Relaxed structures: CoNiAgCu

A uniaxial stress strained CoNiAgCu along [001]. Positive strain is tensile. Indices refer to the conventional cell of the ordered crystal (Pmm2). The atoms and the rest of the lattice relaxed, so that the only stress is the imposed one.

CoNiAgCu (Pmm2), spin-polarized, relaxed in LDA (our DFT code):
{"group": "Pmm2", "cell": {"a": 2.542, "b": 4.223, "c": 4.412}, "sites": [["Ag", "1b", 0, 0.5, 0.5025], ["Co", "1a", 0, 0, 0.8477], ["Cu", "1d", 0.5, 0.5, 0.0011], ["Ni", "1c", 0.5, 0, 0.3154]]}

CoNiAgCu (Pmm2), -1% uniaxial strain along [001], spin-polarized, relaxed in PBEsol (VASP):
{"group": "Pmm2", "cell": {"a": 2.583, "b": 4.299, "c": 4.415}, "sites": [["Ag", "1b", 0, 0.5, 0.4996], ["Co", "1a", 0, 0, 0.848], ["Cu", "1d", 0.5, 0.5, 0.9989], ["Ni", "1c", 0.5, 0, 0.3202]]}

CoNiAgCu (Pmm2), -1% uniaxial strain along [001], spin-polarized, relaxed in LDA (our DFT code):
{"group": "Pmm2", "cell": {"a": 2.552, "b": 4.236, "c": 4.368}, "sites": [["Ag", "1b", 0, 0.5, 0.5005], ["Co", "1a", 0, 0, 0.8482], ["Cu", "1d", 0.5, 0.5, 0.9993], ["Ni", "1c", 0.5, 0, 0.3187]]}

CoNiAgCu (Pmm2), -1% uniaxial strain along [001], spin-polarized, relaxed in r2SCAN (our DFT code):
{"group": "Pmm2", "cell": {"a": 2.622, "b": 4.382, "c": 4.406}, "sites": [["Ag", "1b", 0, 0.5, 0.4948], ["Co", "1a", 0, 0, 0.8519], ["Cu", "1d", 0.5, 0.5, 0.9957], ["Ni", "1c", 0.5, 0, 0.3243]]}

CoNiAgCu (Pmm2), -0.5% uniaxial strain along [001], spin-polarized, relaxed in PBEsol (VASP):
{"group": "Pmm2", "cell": {"a": 2.577, "b": 4.293, "c": 4.437}, "sites": [["Ag", "1b", 0, 0.5, 0.5007], ["Co", "1a", 0, 0, 0.8477], ["Cu", "1d", 0.5, 0.5, 0.9998], ["Ni", "1c", 0.5, 0, 0.3186]]}

CoNiAgCu (Pmm2), -0.5% uniaxial strain along [001], spin-polarized, relaxed in LDA (our DFT code):
{"group": "Pmm2", "cell": {"a": 2.547, "b": 4.23, "c": 4.39}, "sites": [["Ag", "1b", 0, 0.5, 0.5015], ["Co", "1a", 0, 0, 0.8479], ["Cu", "1d", 0.5, 0.5, 0.0002], ["Ni", "1c", 0.5, 0, 0.317]]}

CoNiAgCu (Pmm2), -0.5% uniaxial strain along [001], spin-polarized, relaxed in r2SCAN (our DFT code):
{"group": "Pmm2", "cell": {"a": 2.616, "b": 4.376, "c": 4.428}, "sites": [["Ag", "1b", 0, 0.5, 0.4959], ["Co", "1a", 0, 0, 0.8514], ["Cu", "1d", 0.5, 0.5, 0.9968], ["Ni", "1c", 0.5, 0, 0.3226]]}

CoNiAgCu (Pmm2), +0.5% uniaxial strain along [001], spin-polarized, relaxed in PBEsol (VASP) (doubtful: differences from other cells or methods may come from unequal k-meshes, smearings or other settings):
{"group": "Pmm2", "cell": {"a": 2.566, "b": 4.281, "c": 4.482}, "sites": [["Ag", "1b", 0, 0.5, 0.5027], ["Co", "1a", 0, 0, 0.8471], ["Cu", "1d", 0.5, 0.5, 0.0015], ["Ni", "1c", 0.5, 0, 0.3153]]}

CoNiAgCu (Pmm2), +0.5% uniaxial strain along [001], spin-polarized, relaxed in LDA (our DFT code):
{"group": "Pmm2", "cell": {"a": 2.537, "b": 4.217, "c": 4.434}, "sites": [["Ag", "1b", 0, 0.5, 0.5034], ["Co", "1a", 0, 0, 0.8476], ["Cu", "1d", 0.5, 0.5, 0.0018], ["Ni", "1c", 0.5, 0, 0.3139]]}

CoNiAgCu (Pmm2), +0.5% uniaxial strain along [001], spin-polarized, relaxed in r2SCAN (our DFT code):
{"group": "Pmm2", "cell": {"a": 2.606, "b": 4.364, "c": 4.473}, "sites": [["Ag", "1b", 0, 0.5, 0.498], ["Co", "1a", 0, 0, 0.8507], ["Cu", "1d", 0.5, 0.5, 0.9988], ["Ni", "1c", 0.5, 0, 0.3192]]}

CoNiAgCu (Pmm2), +1% uniaxial strain along [001], spin-polarized, relaxed in PBEsol (VASP) (doubtful: differences from other cells or methods may come from unequal k-meshes, smearings or other settings):
{"group": "Pmm2", "cell": {"a": 2.562, "b": 4.274, "c": 4.504}, "sites": [["Ag", "1b", 0, 0.5, 0.5036], ["Co", "1a", 0, 0, 0.847], ["Cu", "1d", 0.5, 0.5, 0.0023], ["Ni", "1c", 0.5, 0, 0.3138]]}

CoNiAgCu (Pmm2), +1% uniaxial strain along [001], spin-polarized, relaxed in LDA (our DFT code):
{"group": "Pmm2", "cell": {"a": 2.533, "b": 4.21, "c": 4.456}, "sites": [["Ag", "1b", 0, 0.5, 0.5043], ["Co", "1a", 0, 0, 0.8475], ["Cu", "1d", 0.5, 0.5, 0.0026], ["Ni", "1c", 0.5, 0, 0.3123]]}

CoNiAgCu (Pmm2), +1% uniaxial strain along [001], spin-polarized, relaxed in r2SCAN (our DFT code) (doubtful: differences from other cells or methods may come from unequal k-meshes, smearings or other settings):
{"group": "Pmm2", "cell": {"a": 2.602, "b": 4.358, "c": 4.495}, "sites": [["Ag", "1b", 0, 0.5, 0.4989], ["Co", "1a", 0, 0, 0.8505], ["Cu", "1d", 0.5, 0.5, 0.9997], ["Ni", "1c", 0.5, 0, 0.3175]]}

CoNiAgCu (Pmm2), +1% uniaxial strain along [001], other dimensions held, spin-polarized, relaxed in PBEsol (VASP) (doubtful: differences from other cells or methods may come from unequal k-meshes, smearings or other settings):
{"group": "Pmm2", "cell": {"a": 2.571, "b": 4.287, "c": 4.504}, "sites": [["Ag", "1b", 0, 0.5, 0.5031], ["Co", "1a", 0, 0, 0.8475], ["Cu", "1d", 0.5, 0.5, 0.0019], ["Ni", "1c", 0.5, 0, 0.3142]]}

CoNiAgCu (Pmm2), +1% uniaxial strain along [001], other dimensions held, spin-polarized, relaxed in LDA (our DFT code):
{"group": "Pmm2", "cell": {"a": 2.542, "b": 4.223, "c": 4.456}, "sites": [["Ag", "1b", 0, 0.5, 0.5038], ["Co", "1a", 0, 0, 0.8479], ["Cu", "1d", 0.5, 0.5, 0.0022], ["Ni", "1c", 0.5, 0, 0.3127]]}

CoNiAgCu (Pmm2), +1% uniaxial strain along [001], other dimensions held, spin-polarized, relaxed in r2SCAN (our DFT code) (doubtful: differences from other cells or methods may come from unequal k-meshes, smearings or other settings):
{"group": "Pmm2", "cell": {"a": 2.611, "b": 4.37, "c": 4.495}, "sites": [["Ag", "1b", 0, 0.5, 0.4985], ["Co", "1a", 0, 0, 0.8509], ["Cu", "1d", 0.5, 0.5, 0.9993], ["Ni", "1c", 0.5, 0, 0.3179]]}
